Crystal record: Al8Ge (I4/mmm)

The starting structure is a calculated one from the Alexandria database (agm005548544).

How was it computed?
r2SCAN: meta-GGA DFT (our DFT code), gave the structure
HSE06: hybrid DFT (our DFT code), relaxed for itself
PBEsol: plane-wave DFT (our DFT code), relaxed for itself
PET-MAD-S 1.6: machine-learned potential, relaxed for itself

Computing times, on virtual CPUs of a shared Intel Xeon server
Method | k-points | One run
r2SCAN (our DFT code) | 8×8×8 | 1.7 min on 1 CPU
r2SCAN (VASP) | 8×8×8 | not given
PBEsol (our DFT code) | 8×8×8 | 68 s on 1 CPU
r2SCAN+rVV10 (our DFT code) | 8×8×8 | 65 s on 1 CPU
SCAN+rVV10 (VASP) | 8×8×8 | not given
HSE06 (our DFT code) | 8×8×8 | 3 min on 6 CPUs
PET-MAD-S 1.6 | n/a | under 1 s on 1 CPU
One run is the wall time to compute the 9-atom cell from scratch, at fixed geometry with those k-points, plus any analysis of its bands, orbitals and charges, which differs between methods.

r2SCAN: This metal's shear constants change too much with the k-mesh or smearing to give. HSE06 tends to make a metal's bands too wide and its moments too large, so a GGA is often nearer to measurement. The density of states is a broadened average over interpolated bands, and can be 20% or more from the value at the Fermi level itself.

What does the calculation predict?
Formation energy (eV/atom): r2SCAN gives 0.065, HSE06 gives 0.056, PBEsol gives 0.024, PET-MAD-S 1.6 gives 0.067
Volume per atom (Å³): r2SCAN gives 16.14, HSE06 gives 16.51, PBEsol gives 16.38, PET-MAD-S 1.6 gives 16.16
Bulk modulus (GPa): r2SCAN gives 88, HSE06 gives 79, PBEsol gives 79, PET-MAD-S 1.6 gives 81
Density of states at E_F (states/eV per atom): r2SCAN gives 0.38, HSE06 gives 0.35, PBEsol gives 0.40
Highest phonon at Γ (cm⁻¹): HSE06 gives 287, PBEsol gives 285, PET-MAD-S 1.6 gives 285

It has no band gap in r2SCAN, and the states at the Fermi level are mainly Al p and Al s. It has none in HSE06 either.

What is known of its stability?
At 0 K, PET-MAD-S 1.6 finds no imaginary vibration in a supercell of 72 atoms. In r2SCAN it is unstable against its elements.

Where are the atoms?
{"space_group": "I4/mmm (No. 139)", "abc_angstrom": [8.618, 8.618, 3.912], "angles": [90, 90, 90], "sites": [["Al", "8h", 0.3313, 0.3313, 0], ["Al", "8i", 0, 0.3356, 0], ["Ge", "2a", 0, 0, 0]]}